Hf6W6BiSb3 (R3)

This crystal was derived from Hf3W3Sb2 (R32; itself made from Nb3Sb by substitution) by replacing 25% of the Sb by Bi in an ordered pattern.

PBE: plane-wave DFT (Quantum ESPRESSO), gave the structure
PET-OMAD-S: machine-learned potential, relaxed for itself

Computing times, on virtual CPUs of a shared server
Method | k-points | One run
PBE (Quantum ESPRESSO) | 5×5×5 | 4.7 min on 8 CPUs
PET-OMAD-S | n/a | under 1 s on 1 CPU
One run is the wall time to compute the 16-atom cell from scratch, at fixed geometry with those k-points, plus any analysis of its bands, orbitals and charges, which differs between methods.

The density of states is a broadened average over interpolated bands, and can be 20% or more from the value at the Fermi level itself.

The crystal is trigonal, R3 (No. 146, hexagonal axes), with a = 7.539 Å, c = 18.639 Å. Its sites are Bi 3a (0, 0, 0.3730); Sb 3a (0, 0, 0.8715), 3a (0, 0, 0.1279), 3a (0, 0, 0.6277); Hf 9b (0.2583, 0.2572, 0.2492), 9b (0.4122, 0.3306, 0.0839); W 9b (0.0833, 0.4190, 0.1687), 9b (0.4304, 0.0928, 0.3316).

Formation energy (eV/atom): PBE gives 0.138, PET-OMAD-S gives 0.076
Volume per atom (Å³): PBE gives 19.11, PET-OMAD-S gives 18.49
Bulk modulus (GPa): PET-OMAD-S gives 172
Density of states within 0.4 eV of E_F (states/eV per atom): PBE gives 0.58

It has no band gap in PBE, and the states at the Fermi level are mainly W d and Hf d.

At 0 K, PET-OMAD-S finds no imaginary vibration at the zone centre. In PBE it is unstable against its elements.